Relaxed structures: MnPtNi6

In MnPtNi6, every Ni atom was replaced by Fe or Co. Each began in the structure of MnPtNi6, and the atoms and the lattice relaxed within its symmetry.

MnPtNi6 (P4/mmm), spin-polarized, relaxed in revPBE (SIESTA):
{"group": "P4/mmm", "cell": {"a": 3.637, "c": 7.32}, "sites": [["Mn", "1b", 0, 0, 0.5], ["Ni", "1c", 0.5, 0.5, 0], ["Ni", "1d", 0.5, 0.5, 0.5], ["Ni", "4i", 0, 0.5, 0.2552], ["Pt", "1a", 0, 0, 0]]}

MnPtFe6 (P4/mmm), spin-polarized, relaxed in PBEsol (GPAW) (doubtful):
{"group": "P4/mmm", "cell": {"a": 3.549, "c": 7.148}, "sites": [["Fe", "1c", 0.5, 0.5, 0], ["Fe", "1d", 0.5, 0.5, 0.5], ["Fe", "4i", 0, 0.5, 0.2645], ["Mn", "1b", 0, 0, 0.5], ["Pt", "1a", 0, 0, 0]]}
